Relaxed structures: NaIF6

In NaIF6, every F atom was replaced by H, Cl or Br. Each began in the structure of NaIF6, and the atoms and the lattice relaxed within its symmetry.

NaIF6 (R-3), relaxed in PBEsol (GPAW) (doubtful):
{"group": "R-3", "cell": {"a": 5.617, "c": 15.397}, "sites": [["F", "18f", 0.023, 0.626, 0.2427], ["I", "3b", 0, 0, 0.5], ["Na", "3a", 0, 0, 0]]}

NaIF6 (R-3), relaxed in PBEsol+SOC (our DFT code):
{"group": "R-3", "cell": {"a": 5.879, "c": 14.989}, "sites": [["F", "18f", 0.0263, 0.4339, 0.2436], ["I", "3b", 0, 0, 0.5], ["Na", "3a", 0, 0, 0]]}

NaIF6 (R-3), relaxed in r2SCAN (our DFT code):
{"group": "R-3", "cell": {"a": 5.367, "c": 15.339}, "sites": [["F", "18f", 0.0181, 0.3107, 0.5759], ["I", "3b", 0, 0, 0.5], ["Na", "3a", 0, 0, 0]]}

NaIF6 (R-3), relaxed in r2SCAN-L (VASP):
{"group": "R-3", "cell": {"a": 5.258, "c": 15.297}, "sites": [["F", "18f", 0.006, 0.312, 0.5766], ["I", "3b", 0, 0, 0.5], ["Na", "3a", 0, 0, 0]]}

NaIF6 (R-3), relaxed in r2SCAN0+SOC (our DFT code):
{"group": "R-3", "cell": {"a": 5.463, "c": 15.121}, "sites": [["F", "18f", 0.0237, 0.6324, 0.2426], ["I", "3b", 0, 0, 0.5], ["Na", "3a", 0, 0, 0]]}

NaIF6 (R-3), relaxed in HSE06 (our DFT code) (doubtful: it relaxed to a cell whose proportions differ from the given one's by over 8%):
{"group": "R-3", "cell": {"a": 6.003, "c": 14.938}, "sites": [["F", "18f", 0.0272, 0.4654, 0.2432], ["I", "3b", 0, 0, 0.5], ["Na", "3a", 0, 0, 0]]}

NaIF6 (R-3), relaxed in vdW-DF-C09 (SIESTA):
{"group": "R-3", "cell": {"a": 5.164, "c": 14.994}, "sites": [["F", "18f", 0.002, 0.6417, 0.9123], ["I", "3b", 0, 0, 0.5], ["Na", "3a", 0, 0, 0]]}

NaIH6 (R-3m), relaxed in PBEsol+SOC (our DFT code):
{"group": "R-3m", "cell": {"a": 5.925, "c": 14.745}, "sites": [["H", "18h", 0.0317, 0.5159, 0.2414], ["I", "3b", 0, 0, 0.5], ["Na", "3a", 0, 0, 0]]}

NaIH6 (R-3m), relaxed in r2SCAN (our DFT code):
{"group": "R-3m", "cell": {"a": 5.944, "c": 14.724}, "sites": [["H", "18h", 0.0341, 0.517, 0.2411], ["I", "3b", 0, 0, 0.5], ["Na", "3a", 0, 0, 0]]}

NaIH6 (R-3m), relaxed in r2SCAN-L (VASP):
{"group": "R-3m", "cell": {"a": 5.864, "c": 14.616}, "sites": [["H", "18h", 0.0323, 0.5162, 0.2414], ["I", "3b", 0, 0, 0.5], ["Na", "3a", 0, 0, 0]]}

NaIH6 (R-3m), relaxed in r2SCAN0+SOC (our DFT code):
{"group": "R-3m", "cell": {"a": 5.925, "c": 14.693}, "sites": [["H", "18h", 0.0365, 0.5182, 0.2404], ["I", "3b", 0, 0, 0.5], ["Na", "3a", 0, 0, 0]]}

NaIH6 (R-3m), relaxed in HSE06 (our DFT code):
{"group": "R-3m", "cell": {"a": 5.968, "c": 14.779}, "sites": [["H", "18h", 0.0375, 0.5187, 0.2402], ["I", "3b", 0, 0, 0.5], ["Na", "3a", 0, 0, 0]]}

NaIH6 (R-3m), relaxed in vdW-DF-C09 (SIESTA):
{"group": "R-3m", "cell": {"a": 5.927, "c": 14.726}, "sites": [["H", "18h", 0.0273, 0.5136, 0.2429], ["I", "3b", 0, 0, 0.5], ["Na", "3a", 0, 0, 0]]}

NaICl6 (R-3), relaxed in PBEsol+SOC (our DFT code):
{"group": "R-3", "cell": {"a": 6.511, "c": 18.057}, "sites": [["Cl", "18f", 0.0051, 0.3701, 0.0877], ["I", "3b", 0, 0, 0.5], ["Na", "3a", 0, 0, 0]]}

NaICl6 (R-3), relaxed in r2SCAN (our DFT code):
{"group": "R-3", "cell": {"a": 6.539, "c": 18.163}, "sites": [["Cl", "18f", 0.0087, 0.3669, 0.0878], ["I", "3b", 0, 0, 0.5], ["Na", "3a", 0, 0, 0]]}

NaICl6 (R-3), relaxed in r2SCAN-L (VASP):
{"group": "R-3", "cell": {"a": 6.451, "c": 17.971}, "sites": [["Cl", "18f", 0.0024, 0.364, 0.087], ["I", "3b", 0, 0, 0.5], ["Na", "3a", 0, 0, 0]]}

NaICl6 (R-3), relaxed in r2SCAN0+SOC (our DFT code):
{"group": "R-3", "cell": {"a": 6.524, "c": 18.116}, "sites": [["Cl", "18f", 0.0121, 0.643, 0.0884], ["I", "3b", 0, 0, 0.5], ["Na", "3a", 0, 0, 0]]}

NaICl6 (R-3), relaxed in HSE06 (our DFT code):
{"group": "R-3", "cell": {"a": 6.69, "c": 18.332}, "sites": [["Cl", "18f", 0.0179, 0.3114, 0.4224], ["I", "3b", 0, 0, 0.5], ["Na", "3a", 0, 0, 0]]}

NaICl6 (R-3), relaxed in vdW-DF-C09 (SIESTA):
{"group": "R-3", "cell": {"a": 6.345, "c": 17.341}, "sites": [["Cl", "18f", 0.0204, 0.3801, 0.9148], ["I", "3b", 0, 0, 0.5], ["Na", "3a", 0, 0, 0]]}

NaIBr6 (R-3), relaxed in PBEsol+SOC (our DFT code):
{"group": "R-3", "cell": {"a": 6.819, "c": 19.053}, "sites": [["Br", "18f", 0.0099, 0.6335, 0.9131], ["I", "3b", 0, 0, 0.5], ["Na", "3a", 0, 0, 0]]}

NaIBr6 (R-3), relaxed in r2SCAN (our DFT code):
{"group": "R-3", "cell": {"a": 6.925, "c": 19.225}, "sites": [["Br", "18f", 0.0004, 0.3646, 0.0869], ["I", "3b", 0, 0, 0.5], ["Na", "3a", 0, 0, 0]]}

NaIBr6 (R-3), relaxed in r2SCAN-L (VASP):
{"group": "R-3", "cell": {"a": 6.875, "c": 19.109}, "sites": [["Br", "18f", 0.0048, 0.6386, 0.9137], ["I", "3b", 0, 0, 0.5], ["Na", "3a", 0, 0, 0]]}

NaIBr6 (R-3), relaxed in r2SCAN0+SOC (our DFT code):
{"group": "R-3", "cell": {"a": 6.915, "c": 19.171}, "sites": [["Br", "18f", 0.0046, 0.3673, 0.0875], ["I", "3b", 0, 0, 0.5], ["Na", "3a", 0, 0, 0]]}

NaIBr6 (R-3), relaxed in HSE06 (our DFT code):
{"group": "R-3", "cell": {"a": 7.054, "c": 19.379}, "sites": [["Br", "18f", 0.0112, 0.6389, 0.0881], ["I", "3b", 0, 0, 0.5], ["Na", "3a", 0, 0, 0]]}

NaIBr6 (R-3), relaxed in vdW-DF-C09 (SIESTA):
{"group": "R-3", "cell": {"a": 6.705, "c": 18.251}, "sites": [["Br", "18f", 0.0195, 0.3021, 0.2484], ["I", "3b", 0, 0, 0.5], ["Na", "3a", 0, 0, 0]]}
